Relaxed structures: Cd2ZnSeTe2

Films of Cd2ZnSeTe2 with (010) faces were cut to different thicknesses. Each has the bulk's composition, and bare surfaces. Indices refer to the conventional cell of the ordered crystal (Cmc21). The in-plane lattice was held at the bulk's, and all atoms relaxed.

Cd2ZnSeTe2 (Cmc21), relaxed in PBEsol:
{"group": "Cmc2_1", "cell": {"a": 13.227, "b": 7.57, "c": 7.135}, "sites": [["Cd", "8b", 0.1568, 0.1774, 0.9995], ["Se", "4a", 0, 0.3551, 0.8682], ["Te", "8b", 0.1564, 0.1792, 0.3926], ["Zn", "4a", 0, 0.3555, 0.5223]]}

Cd2ZnSeTe2 (Cmc21), relaxed in r2SCAN:
{"group": "Cmc2_1", "cell": {"a": 13.368, "b": 7.636, "c": 7.195}, "sites": [["Cd", "8b", 0.1566, 0.1775, 0.9994], ["Se", "4a", 0, 0.3556, 0.8678], ["Te", "8b", 0.1562, 0.1798, 0.3931], ["Zn", "4a", 0, 0.3558, 0.5221]]}

The (010) surface of Cd2ZnSeTe2 (Cmc21), 3.8 Å film, relaxed in HSE06:
12
Lattice="7.2157 0 0 0 13.3878 0 0 0 14.5979" pbc="T T F"
Te 0.936 2.154 6.233
Te 0.936 11.234 6.233
Se 1.136 6.694 6.567
Zn 6.905 0 7.019
Cd 7.04 4.524 7.177
Cd 7.04 8.864 7.177
Cd 3.433 2.17 7.421
Cd 3.433 11.218 7.421
Zn 3.297 6.694 7.579
Se 4.744 0 8.031
Te 4.544 4.54 8.365
Te 4.544 8.848 8.365

The (010) surface of Cd2ZnSeTe2 (Cmc21), 3.8 Å film, relaxed in PBEsol:
12
Lattice="7.1354 0 0 0 13.2272 0 0 0 14.5979" pbc="T T F"
Te 0.925 2.118 6.229
Te 0.925 11.109 6.229
Se 1.131 6.614 6.515
Zn 6.822 0 7.04
Cd 6.962 4.472 7.169
Cd 6.962 8.755 7.169
Cd 3.394 2.142 7.429
Cd 3.394 11.086 7.429
Zn 3.255 6.614 7.558
Se 4.698 0 8.083
Te 4.493 4.496 8.369
Te 4.493 8.731 8.369

The (010) surface of Cd2ZnSeTe2 (Cmc21), 3.8 Å film, relaxed in r2SCAN:
12
Lattice="7.1952 0 0 0 13.3678 0 0 0 14.5979" pbc="T T F"
Te 0.924 2.144 6.23
Te 0.924 11.224 6.23
Se 1.143 6.684 6.573
Zn 6.887 0 7.016
Cd 7.024 4.517 7.188
Cd 7.024 8.851 7.188
Cd 3.426 2.167 7.41
Cd 3.426 11.201 7.41
Zn 3.289 6.684 7.582
Se 4.741 0 8.025
Te 4.522 4.54 8.368
Te 4.522 8.828 8.368

The (010) surface of Cd2ZnSeTe2 (Cmc21), 7.6 Å film, relaxed in HSE06:
24
Lattice="7.2157 0 0 0 13.3878 0 0 0 18.3827" pbc="T T F"
Te 0.737 2.09 6.406
Se 0.989 6.694 6.371
Te 0.737 11.298 6.406
Zn 3.167 6.694 7.229
Cd 3.289 2.112 7.35
Cd 3.289 11.276 7.35
Cd 0.21 4.545 7.681
Cd 0.21 8.843 7.681
Zn 0.038 0 7.873
Te 4.524 4.564 7.896
Te 4.524 8.824 7.896
Se 4.629 0 8.173
Se 1.021 0 10.209
Zn 3.646 0 10.51
Te 0.916 4.564 10.487
Te 0.916 8.824 10.487
Cd 3.818 4.545 10.702
Cd 3.818 8.843 10.702
Cd 6.897 2.112 11.033
Cd 6.897 11.276 11.033
Zn 6.775 6.694 11.154
Te 4.345 2.09 11.977
Se 4.597 6.694 12.012
Te 4.345 11.298 11.977

The (010) surface of Cd2ZnSeTe2 (Cmc21), 7.6 Å film, relaxed in PBEsol:
24
Lattice="7.1354 0 0 0 13.2272 0 0 0 18.3827" pbc="T T F"
Te 0.707 2.061 6.442
Se 0.964 6.614 6.383
Te 0.707 11.166 6.442
Zn 3.111 6.614 7.268
Cd 3.234 2.09 7.404
Cd 3.234 11.137 7.404
Cd 0.236 4.493 7.735
Cd 0.236 8.734 7.735
Zn 0.042 0 7.917
Te 4.491 4.518 7.888
Te 4.491 8.709 7.888
Se 4.596 0 8.179
Se 1.029 0 10.204
Zn 3.61 0 10.466
Te 0.923 4.518 10.495
Te 0.923 8.709 10.495
Cd 3.804 4.493 10.648
Cd 3.804 8.734 10.648
Cd 6.801 2.09 10.979
Cd 6.801 11.137 10.979
Zn 6.679 6.614 11.115
Te 4.274 2.061 11.941
Te 4.274 11.166 11.941
Se 4.532 6.614 11.999

The (010) surface of Cd2ZnSeTe2 (Cmc21), 7.6 Å film, relaxed in r2SCAN:
24
Lattice="7.1952 0 0 0 13.3678 0 0 0 18.3827" pbc="T T F"
Te 0.719 2.085 6.426
Se 0.984 6.684 6.387
Te 0.719 11.283 6.426
Zn 3.147 6.684 7.246
Cd 3.267 2.104 7.384
Cd 3.267 11.264 7.384
Cd 0.23 4.54 7.72
Cd 0.23 8.828 7.72
Zn 0.041 0 7.886
Te 4.515 4.565 7.863
Te 4.515 8.802 7.863
Se 4.633 0 8.185
Se 1.035 0 10.198
Zn 3.638 0 10.496
Te 0.917 4.565 10.519
Te 0.917 8.802 10.519
Cd 3.827 4.54 10.663
Cd 3.827 8.828 10.663
Cd 6.865 2.104 10.998
Cd 6.865 11.264 10.998
Zn 6.744 6.684 11.136
Te 4.317 2.085 11.957
Se 4.582 6.684 11.996
Te 4.317 11.283 11.957

The (010) surface of Cd2ZnSeTe2 (Cmc21), 11.4 Å film, relaxed in HSE06:
36
Lattice="7.2157 0 0 0 13.3878 0 0 0 22.1675" pbc="T T F"
Se 0.926 6.694 6.334
Te 0.688 2.085 6.416
Te 0.688 11.302 6.416
Zn 3.109 6.694 7.164
Cd 3.254 2.118 7.304
Cd 3.254 11.27 7.304
Cd 0.167 4.551 7.672
Cd 0.167 8.837 7.672
Te 4.483 4.579 7.844
Te 4.483 8.809 7.844
Zn 0.012 0 7.911
Se 4.604 0 8.103
Se 1.026 0 10.223
Zn 3.539 0 10.372
Te 0.858 4.589 10.46
Te 0.858 8.799 10.46
Cd 3.698 4.589 10.601
Cd 3.698 8.798 10.601
Cd 0.09 2.105 11.567
Cd 0.09 11.283 11.567
Te 4.466 2.105 11.708
Te 4.466 11.283 11.708
Zn 7.147 6.694 11.795
Se 4.633 6.694 11.944
Se 0.996 6.694 14.064
Te 0.875 2.115 14.323
Zn 3.62 6.694 14.257
Te 0.875 11.273 14.323
Cd 3.775 2.143 14.496
Cd 3.775 11.245 14.496
Cd 6.862 4.576 14.863
Cd 6.862 8.812 14.863
Zn 6.717 0 15.003
Se 4.534 0 15.834
Te 4.296 4.609 15.751
Te 4.296 8.779 15.751

The (010) surface of Cd2ZnSeTe2 (Cmc21), 11.4 Å film, relaxed in PBEsol:
36
Lattice="7.1354 0 0 0 13.2272 0 0 0 22.1675" pbc="T T F"
Se 0.906 6.614 6.36
Te 0.663 2.056 6.467
Te 0.663 11.171 6.467
Zn 3.054 6.614 7.235
Cd 3.2 2.099 7.388
Cd 3.2 11.129 7.388
Cd 0.184 4.5 7.728
Cd 0.184 8.727 7.728
Te 4.447 4.533 7.879
Te 4.447 8.694 7.879
Zn 0.011 0 7.96
Se 4.572 0 8.134
Se 1.021 0 10.227
Zn 3.5 0 10.361
Te 0.849 4.542 10.478
Te 0.849 8.686 10.478
Cd 3.661 4.538 10.599
Cd 3.661 8.689 10.599
Cd 0.093 2.075 11.568
Cd 0.093 11.152 11.568
Te 4.417 2.072 11.689
Te 4.417 11.155 11.689
Zn 7.067 6.614 11.807
Se 4.589 6.614 11.941
Se 1.004 6.614 14.034
Zn 3.579 6.614 14.208
Te 0.879 2.081 14.288
Te 0.879 11.146 14.288
Cd 3.752 2.113 14.439
Cd 3.752 11.114 14.439
Cd 6.768 4.515 14.779
Cd 6.768 8.712 14.779
Zn 6.622 0 14.932
Te 4.231 4.558 15.701
Te 4.231 8.669 15.701
Se 4.474 0 15.807

The (010) surface of Cd2ZnSeTe2 (Cmc21), 11.4 Å film, relaxed in r2SCAN:
36
Lattice="7.1952 0 0 0 13.3678 0 0 0 22.1675" pbc="T T F"
Se 0.924 6.684 6.345
Te 0.673 2.079 6.435
Te 0.673 11.289 6.435
Zn 3.086 6.684 7.194
Cd 3.233 2.116 7.347
Cd 3.233 11.252 7.347
Cd 0.178 4.546 7.699
Cd 0.178 8.822 7.699
Te 4.47 4.584 7.84
Te 4.47 8.784 7.84
Zn 0.01 0 7.922
Se 4.605 0 8.111
Se 1.036 0 10.21
Zn 3.533 0 10.357
Te 0.854 4.589 10.482
Te 0.854 8.779 10.482
Cd 3.695 4.593 10.597
Cd 3.695 8.775 10.597
Cd 0.098 2.091 11.571
Cd 0.098 11.277 11.571
Te 4.452 2.095 11.685
Te 4.452 11.273 11.685
Zn 7.131 6.684 11.81
Se 4.633 6.684 11.957
Se 1.008 6.684 14.056
Zn 3.607 6.684 14.246
Te 0.872 2.1 14.328
Te 0.872 11.268 14.328
Cd 3.776 2.138 14.469
Cd 3.776 11.23 14.469
Cd 6.83 4.568 14.821
Cd 6.83 8.8 14.821
Zn 6.684 0 14.974
Te 4.27 4.605 15.732
Te 4.27 8.763 15.732
Se 4.521 0 15.822
